Relaxed structures: MoSeTe

In a sheet of MoSeTe, a fraction x of the Te atoms was replaced by S. Every composition used one cell of 12 atoms with 4 of these sites, and the atoms and the in-plane lattice relaxed.

A sheet of MoSeTe, relaxed in PBE:
12
Lattice="0 -6.6397 0 6.3289 3.3198 0 0 0 16.7158" pbc="T T F"
Se 5.836 -2.49 6.499
Se 5.836 0.83 6.499
Te 2.749 -4.15 6.808
Te 2.749 -0.83 6.808
Mo 5.196 -0.83 8.268
Mo 5.196 2.49 8.268
Mo 1.133 -5.81 8.448
Mo 1.133 -2.49 8.448
Te 3.58 -2.49 9.908
Te 3.58 0.83 9.908
Se 0.493 -4.15 10.217
Se 0.493 -0.83 10.217

A sheet of Mo4Se4Te3S, relaxed in PBE:
12
Lattice="0 -6.6377 0 6.1567 3.3189 0 0 0 16.6777" pbc="T T F"
Se 5.663 0.83 6.494
Se 5.675 -2.489 6.556
Te 2.651 -4.122 6.758
Te 2.651 -0.856 6.758
Mo 5.015 -0.8 8.291
Mo 5.015 2.46 8.291
Mo 1.156 -5.808 8.471
Mo 1.092 -2.489 8.485
S 3.529 0.83 9.512
Te 3.514 -2.489 9.94
Se 0.49 -4.158 10.254
Se 0.49 -0.821 10.254

A sheet of Mo2Se2TeS, relaxed in PBE:
12
Lattice="0.006 -6.583 0 6.0099 3.2857 0 0 0 16.6226" pbc="T T F"
Se 5.526 0.829 6.416
Se 5.527 -2.483 6.468
Te 2.561 -0.845 6.67
S 2.559 -4.092 7.094
Mo 4.899 -0.802 8.218
Mo 4.838 2.434 8.237
Mo 1.178 -5.731 8.386
Mo 1.117 -2.495 8.405
S 3.457 0.794 9.528
Te 3.455 -2.452 9.952
Se 0.49 -4.126 10.207
Se 0.489 -0.814 10.154

A sheet of Mo4Se4TeS3, relaxed in PBE:
12
Lattice="0 -6.5325 0 5.8848 3.2662 0 0 0 16.5675" pbc="T T F"
Se 5.404 -2.46 6.46
Se 5.404 0.827 6.46
Te 2.485 -0.817 6.61
S 2.489 -4.083 7.035
Mo 4.757 -0.817 8.242
Mo 4.703 2.45 8.262
Mo 1.145 -5.691 8.407
Mo 1.145 -2.475 8.407
S 3.404 -2.431 9.551
S 3.404 0.798 9.551
Se 0.475 -4.083 10.231
Se 0.495 -0.817 10.189

A sheet of MoSeS, relaxed in PBE:
12
Lattice="0 -6.4759 0 5.775 3.2379 0 0 0 16.5124" pbc="T T F"
Se 5.303 -2.428 6.371
Se 5.303 0.809 6.371
S 2.422 -4.047 6.965
S 2.422 -0.809 6.965
Mo 4.618 -0.809 8.185
Mo 4.618 2.428 8.185
Mo 1.157 -5.666 8.327
Mo 1.157 -2.428 8.327
S 3.352 -2.428 9.547
S 3.352 0.809 9.547
Se 0.472 -4.047 10.141
Se 0.472 -0.809 10.141
